Tetragonal TaRh2Ga from first principles

This crystal was derived from VRh2Ga (P4/mmm) by replacing V by Ta.

How was it computed?
The geometry is from PBEsol (420 eV cutoff) under symmetry constraints. Values from the machine-learned potential PET-MAD-S 1.6 follow a separate relaxation.

Computing times, on virtual CPUs of a shared AMD EPYC server
Method | k-points | One run
PBEsol | 13×13×6 | 18 s on 1 CPU
r2SCAN | 13×13×6 | 39 s on 1 CPU
HSE06 | 11×11×5 | 48 s on 4 CPUs
HISS | 11×11×5 | 52 s on 4 CPUs
PET-MAD-S 1.6 | n/a | under 1 s on 1 CPU
PBEsol+DMFT (w2dynamics) | 20×20×8 | not given
One run is the wall time to compute the 4-atom cell from scratch, at fixed geometry with those k-points, plus any analysis of its bands, orbitals and charges, which differs between methods. DMFT's k-points and times are for primitive cells, which can have fewer atoms, and one run covers its bands and all the iterations of its loop.

The plasma energy is the unscreened one, from the bands' slopes on the Fermi surface, which was sampled on a fine grid of its own, and not on the k-mesh. It is not the plasmon's energy, which is shifted by transitions between bands. Among metals that have been measured, Drude fits to optical data mostly come within 10% of such values for simple and noble metals. They are up to about 40% lower for transition metals and their compounds, and lower still for strongly correlated ones. The mean over directions is a root mean square. Spin-orbit coupling can matter with Ta: in tests on metals with 5d elements, it lowered the plasma energy by 5% typically and 17% at most. The product ρλ of resistivity and mean free path follows from the Fermi surface alone, which was sampled on a fine grid of its own, and not on the k-mesh. It assumes one mean free path λ for all electrons, and gives neither ρ nor λ by itself. The smaller it is, the less resistivity a thin film's or wire's surfaces add. As a guide to real films it is rough: among metals that have been measured, fits to resistivity against thickness match it for some, and are larger for most, at times tenfold. The mean over directions is a harmonic one. Spin-orbit coupling can matter with Ta: in tests on W and Pt, it raised ρλ by 10 to 25%. The resistivity is only the part that phonons cause in a perfect, ordered crystal, by the Boltzmann equation with harmonic phonons and no thermal expansion. In tests, half of 74 compounds measured 1.1 to 2 times r2SCAN's value, or 1.2 to 2.1 times PBEsol's, in part from their defects. A quarter measured more, carbides often several times as much, and a few about a third less than was computed. Spin-orbit coupling is left out, and can matter with Ta: in tests with Ta, W, Re, Ir and Pt, leaving it out put the resistivity 4 to 36% low. The mean over directions is the inverse of the mean conductivity, and is near a polycrystal's value.

Where are the atoms?
The crystal is tetragonal (P4/mmm). Its primitive cell in extended XYZ format, in Å:
4
Lattice="2.8671 0 0 0 2.8671 0 0 0 6.9853" pbc="T T T"
Ta 1.434 1.434 0
Ga 1.434 1.434 3.493
Rh 0 0 1.888
Rh 0 0 5.097

What does the calculation predict?
Volume per atom (Å³): PBEsol gives 14.35, PET-MAD-S 1.6 gives 14.59
Resistivity from phonons at 300 K (mean over directions), in μΩ cm: PBEsol gives 11.31
Drude plasma energy (mean over directions), in eV: PBEsol gives 6.12
Resistivity times mean free path, ρλ (mean over directions), in 10⁻¹⁶ Ω m²: PBEsol gives 9.19

It has no band gap in PBEsol, and the states at the Fermi level are mainly Ta d and Rh d. It has none in HSE06 or HISS either. Dynamical mean-field theory (PBEsol+DMFT in w2dynamics; U = 4.5 eV and J = 0.67 eV on Rh d) describes the paramagnet at 600 K. Such results depend on U and J. The paramagnet is a Fermi liquid. It has a mass enhancement of 1.0 and no large unscreened d moment.

What is known of its stability?
At 0 K, PBEsol finds no imaginary vibration in a supercell of 200 atoms, though r2SCAN in a DFT program finds an imaginary vibration in a supercell of 200 atoms, which may only come from too few k-points.